Relaxed structures: Hf3TiC4

One point defect at a time was put into Hf3TiC4: Hf vacancy (site 1 of 2); Hf vacancy (site 2 of 2); B interstitial. The perfect cell has 32 atoms. Its lattice was held, and the atoms relaxed.

A neutral Hf vacancy (site 1 of 2) in Hf3TiC4 (R-3m), 32-atom cell, relaxed in PBE (GPAW):
{"group": "R3m", "cell": {"a": 6.493, "c": 31.684}, "sites": [["C", "3a", 0, 0, 0.1288], ["C", "3a", 0, 0, 0.3756], ["C", "3a", 0, 0, 0.6234], ["C", "3a", 0, 0, 0.8726], ["C", "9b", 0.0002, 0.5001, 0.1277], ["C", "9b", 0.0004, 0.5002, 0.3764], ["C", "9b", 0.0109, 0.5054, 0.6253], ["C", "9b", 0.1714, 0.3427, 0.2031], ["Hf", "3a", 0, 0, 0.001], ["Hf", "3a", 0, 0, 0.7529], ["Hf", "9b", 0.0037, 0.5019, 0.9987], ["Hf", "9b", 0.167, 0.3339, 0.0856], ["Hf", "9b", 0.1672, 0.3344, 0.5812], ["Ti", "3a", 0, 0, 0.4997], ["Ti", "9b", 0.171, 0.3421, 0.8348]]}

A neutral Hf vacancy (site 2 of 2) in Hf3TiC4 (R-3m), 32-atom cell, relaxed in PBE (GPAW):
{"group": "R-3m", "cell": {"a": 6.493, "c": 31.684}, "sites": [["C", "6c", 0, 0, 0.1275], ["C", "6c", 0, 0, 0.3756], ["C", "18h", 0.0004, 0.5002, 0.1285], ["C", "18h", 0.0106, 0.5053, 0.3777], ["Hf", "6c", 0, 0, 0.2471], ["Hf", "9e", 0, 0.5, 0], ["Hf", "18h", 0.004, 0.502, 0.7508], ["Ti", "3b", 0, 0, 0.5], ["Ti", "9d", 0, 0.5, 0.5]]}

A neutral B interstitial in Hf3TiC4 (R-3m), 32-atom cell, relaxed in PBE (GPAW):
{"group": "R3m", "cell": {"a": 6.493, "c": 31.684}, "sites": [["B", "3a", 0, 0, 0.2943], ["C", "3a", 0, 0, 0.1232], ["C", "3a", 0, 0, 0.3735], ["C", "3a", 0, 0, 0.6198], ["C", "3a", 0, 0, 0.8677], ["C", "9b", 0.168, 0.3359, 0.4563], ["C", "9b", 0.1689, 0.3378, 0.7048], ["C", "9b", 0.1733, 0.3467, 0.1987], ["C", "9b", 0.1857, 0.3713, 0.9518], ["Hf", "3a", 0, 0, 0.2279], ["Hf", "3a", 0, 0, 0.7479], ["Hf", "3a", 0, 0, 0.9967], ["Hf", "9b", 0.0003, 0.5002, 0.7479], ["Hf", "9b", 0.0035, 0.5017, 0.2422], ["Hf", "9b", 0.1729, 0.3458, 0.3319], ["Ti", "3a", 0, 0, 0.4945], ["Ti", "9b", 0.0111, 0.5055, 0.4926]]}
